Relaxed structures: Ti3S4

Films of Ti3S4 with (0001) faces were cut to different thicknesses. Each has the bulk's composition, and bare surfaces. The in-plane lattice was held at the bulk's, and all atoms relaxed.

The (0001) surface of Ti3S4 (P63/m), 5.0 Å film, relaxed in PBEsol (Quantum ESPRESSO):
21
Lattice="9.3849 0 0 -4.6925 8.1276 0 0 0 16.3408" pbc="T T F"
S 3.779 0.422 6.096
S 7.129 3.062 6.096
S 3.169 4.643 6.096
S 0 5.418 6.537
Ti 5.853 1.205 6.866
Ti 2.809 2.457 6.866
Ti 5.415 4.466 6.866
S 0.852 2.641 8.17
S 4.692 2.709 8.17
Ti -1.234 4.195 8.17
Ti 1.676 4.962 8.17
S -2.831 6.069 8.17
Ti -0.442 7.098 8.17
S 1.979 7.545 8.17
Ti 5.853 1.205 9.475
Ti 2.809 2.457 9.475
Ti 5.415 4.466 9.475
S 0 5.418 9.804
S 3.779 0.422 10.245
S 7.129 3.062 10.245
S 3.169 4.643 10.245

The (0001) surface of Ti3S4 (P63/m), 6.7 Å film, relaxed in PBEsol (Quantum ESPRESSO):
28
Lattice="9.3849 0 0 -4.6925 8.1276 0 0 0 18.0112" pbc="T T F"
S 3.551 0.503 6.102
S 7.174 2.824 6.102
S 3.352 4.801 6.102
S 0 5.418 6.354
Ti 5.616 1.235 6.883
Ti 2.954 2.647 6.883
Ti 5.508 4.246 6.883
Ti -1.068 4.013 8.005
Ti 1.751 5.196 8.005
Ti -0.683 7.046 8.005
S 1.156 2.843 8.288
S -2.809 5.705 8.288
S 1.653 7.708 8.288
S 4.692 2.709 8.403
S 0 5.418 9.608
S 3.04 0.42 9.723
S 7.501 2.423 9.723
S 3.536 5.285 9.723
Ti 5.376 1.082 10.006
Ti 2.941 2.931 10.006
Ti 5.76 4.115 10.006
Ti -0.815 3.882 11.128
Ti 1.739 5.481 11.128
Ti -0.923 6.893 11.128
S 4.692 2.709 11.657
S 1.34 3.327 11.909
S -2.481 5.304 11.909
S 1.141 7.625 11.909

The (0001) surface of Ti3S4 (P63/m), 8.4 Å film, relaxed in PBEsol (Quantum ESPRESSO):
35
Lattice="9.3849 0 0 -4.6925 8.1276 0 0 0 19.6817" pbc="T T F"
S 3.517 0.467 6.152
S 7.222 2.812 6.152
S 3.339 4.848 6.152
S 0 5.418 6.501
Ti 5.622 1.21 6.842
Ti 2.929 2.654 6.842
Ti 5.526 4.264 6.842
Ti -1.12 4.029 8.092
Ti 1.763 5.143 8.092
Ti -0.643 7.083 8.092
S 1.077 2.807 8.182
S -2.8 5.791 8.182
S 1.723 7.657 8.182
S 4.692 2.709 8.307
S 3.15 0.372 9.841
Ti 5.505 1.022 9.841
S 7.488 2.542 9.841
Ti 2.825 2.849 9.841
Ti 5.747 4.256 9.841
S 3.439 5.213 9.841
S 0 5.418 9.841
S 4.692 2.709 11.375
S 1.077 2.807 11.5
S -2.8 5.791 11.5
S 1.723 7.657 11.5
Ti -1.12 4.029 11.59
Ti 1.763 5.143 11.59
Ti -0.643 7.083 11.59
Ti 5.622 1.21 12.84
Ti 2.929 2.654 12.84
Ti 5.526 4.264 12.84
S 0 5.418 13.181
S 3.517 0.467 13.529
S 7.222 2.812 13.529
S 3.339 4.848 13.529
